Tetragonal CuGa3P2Se2 from first principles

The starting structure is a calculated one, made by putting other elements into a structure from the Materials Project or the Crystallography Open Database and relaxing it with the learned potential PET-OMat.

The geometry is from r2SCAN (VASP, 500 eV cutoff) under symmetry constraints. Single-point runs followed with the hybrid HSE06 (VASP). Values from PBEsol (Quantum ESPRESSO) and the machine-learned potential SevenNet-l3i5 follow a separate relaxation.

Computing times, on virtual CPUs of a shared Intel Xeon server
Method | k-points | One run
r2SCAN (VASP) | 6×6×2 | not given
PBEsol (Quantum ESPRESSO) | 6×6×2 | 2.3 min on 4 CPUs
TPSS (VASP) | 6×6×2 | not given
HSE06 (VASP) | 4×4×1 | not given
r2SCANh (VASP) | 4×4×1 | not given
SevenNet-l3i5 | n/a | under 1 s on 1 CPU
One run is the wall time to compute the 8-atom cell from scratch, at fixed geometry with those k-points, plus any analysis of its bands, orbitals and charges, which differs between methods.

The formation energy's elemental references include orthorhombic P.

The crystal is tetragonal (P-4m2). Its primitive cell in extended XYZ format, in Å:
8
Lattice="3.887 0 0 0 3.887 0 0 0 11.1294" pbc="T T T"
P 0 1.943 4.21
P 1.943 0 6.919
Cu 0 0 0
Ga 0 0 5.565
Ga 1.943 1.943 2.869
Ga 1.943 1.943 8.26
Se 0 1.943 9.733
Se 1.943 0 1.396

Cu has 4 Se at 2.39 Å.

Property | r2SCAN | HSE06 | PBEsol | SevenNet-l3i5
Band gap (eV) | 0.84 | 1.61 | 0.44 | n/a
Formation energy (eV/atom) | −0.540 | n/a | −0.421 | −0.454
Volume per atom (Å³) | 21.02 | n/a | 20.74 | 21.66
Bulk modulus (GPa) | 79 | n/a | 78 | 70
Harmonic-mean electron mass (m_e) | 0.109 | n/a | n/a | n/a
Harmonic-mean hole mass (m_e) | 0.31 | n/a | n/a | n/a
Shear modulus (GPa) | 42 | n/a | 39 | 31

In r2SCAN the gap is direct; the valence edge is mainly Cu d and Se p; the conduction edge is mainly Ga s and P s. Local-orbital vdW-DF2 in the program SIESTA disagrees on the volume per atom, giving 23.97 Å³. VdW-DF2 in the program VASP disagrees on the volume per atom, giving 23.64 Å³.

At 0 K, PBEsol finds no imaginary vibration at the zone centre.